Relaxed structures: Al2O3

In Al2O3, one Al atom in 16 (site 2 of 3) was replaced by Si, Cd or Ce. All runs used one cell of 40 atoms, in which the atoms and the lattice relaxed.

Si substituting for Al (site 2 of 3) in Al2O3 (R-3), 1 in 16, spin-polarized, relaxed in PBE (VASP):
{"group": "R-3", "cell": {"a": 9.728, "c": 13.706}, "sites": [["Al", "3a", 0, 0, 0], ["Al", "6c", 0, 0, 0.3052], ["Al", "9d", 0, 0.5, 0.5], ["Al", "9e", 0, 0.5, 0], ["Al", "18f", 0.0015, 0.5003, 0.6916], ["O", "18f", 0.0046, 0.3484, 0.4086], ["O", "18f", 0.006, 0.848, 0.4047], ["O", "18f", 0.0112, 0.8275, 0.7419], ["O", "18f", 0.0168, 0.1772, 0.9258], ["Si", "3b", 0, 0, 0.5]]}

Cd substituting for Al (site 2 of 3) in Al2O3 (R-3), 1 in 16, spin-polarized, relaxed in PBE (VASP):
{"group": "R-3", "cell": {"a": 9.776, "c": 14.09}, "sites": [["Al", "3a", 0, 0, 0], ["Al", "6c", 0, 0, 0.3016], ["Al", "9d", 0, 0.5, 0.5], ["Al", "9e", 0, 0.5, 0], ["Al", "18f", 0.0042, 0.5014, 0.6874], ["Cd", "3b", 0, 0, 0.5], ["O", "18f", 0.001, 0.3436, 0.4096], ["O", "18f", 0.0052, 0.8423, 0.3927], ["O", "18f", 0.0127, 0.8271, 0.7448], ["O", "18f", 0.017, 0.1773, 0.9277]]}

Ce substituting for Al (site 2 of 3) in Al2O3 (R-3), 1 in 16, spin-polarized, relaxed in PBE (VASP):
{"group": "R-3", "cell": {"a": 9.781, "c": 14.499}, "sites": [["Al", "3a", 0, 0, 0], ["Al", "6c", 0, 0, 0.2947], ["Al", "9d", 0, 0.5, 0.5], ["Al", "9e", 0, 0.5, 0], ["Al", "18f", 0.0052, 0.5036, 0.6832], ["Ce", "3b", 0, 0, 0.5], ["O", "18f", 0.0026, 0.6619, 0.5906], ["O", "18f", 0.0053, 0.8414, 0.3872], ["O", "18f", 0.0142, 0.8276, 0.747], ["O", "18f", 0.0172, 0.1774, 0.929]]}
